Relaxed structures: Zr5Al2C3

The amount of Sn in Zr5Al2C3 was varied, by putting it in place of one Al atom in cells of 30 and 20 atoms. In each cell the atoms and the lattice relaxed.

Sn substituting for Al in Zr5Al2C3 (R-3m), 16.7% Sn, relaxed in PBEsol (VASP):
30
Lattice="4.9627 -2.8652 0 4.9623 2.8645 0 -1.6543 0.9551 17.1592" pbc="T T T"
C 4.96 -2.863 0.012
C 3.309 -0.004 0.012
C 6.62 0.001 0.012
Zr 3.308 -1.91 1.262
Zr 1.654 0.955 1.268
Zr 4.962 0.955 1.268
Al 1.658 -0.958 3.62
Al 4.96 -0.958 3.621
Al 3.309 1.914 3.621
Zr 3.307 -1.91 5.997
Zr 1.654 0.954 5.995
Zr 4.962 0.955 5.995
C 0 0 7.171
C 3.308 0.001 7.171
C 6.616 -0.001 7.171
Zr 1.654 -0.955 8.574
Zr 4.962 -0.955 8.571
Zr 3.308 1.91 8.571
C 3.304 -1.908 9.971
C 1.654 0.95 9.971
C 4.967 0.957 9.971
Zr -0.007 0.004 11.146
Zr 3.316 0.004 11.147
Zr 6.617 -0.009 11.146
Sn 1.652 -0.954 13.537
Al 4.962 -0.957 13.54
Al 3.309 1.911 13.54
Zr -0.009 0.005 15.923
Zr 3.317 0.005 15.922
Zr 6.617 -0.011 15.922

Sn substituting for Al in Zr5Al2C3 (R-3m), 25% Sn, relaxed in PBEsol (VASP):
20
Lattice="-3.3132 0 0 1.6566 -2.8693 0 0 1.9129 34.3142" pbc="T T T"
Zr 0 -1.913 1.245
Al -1.657 -0.956 3.599
Zr 0 -1.913 5.967
C 0 0 7.142
Zr -1.657 -0.956 8.541
C 0 -1.913 9.932
Zr 0 0 11.11
Sn -1.657 -0.956 13.533
Zr 0 0 15.96
C -1.657 0.956 17.205
Zr -1.657 -0.956 18.454
Al 0 0 20.808
Zr -1.657 -0.956 23.176
C -1.657 0.956 24.351
Zr 0 0 25.749
C -1.657 -0.956 27.15
Zr -1.657 0.956 28.322
Al 0 0 30.697
Zr -1.657 0.956 33.052
C 1.657 -0.956 34.306
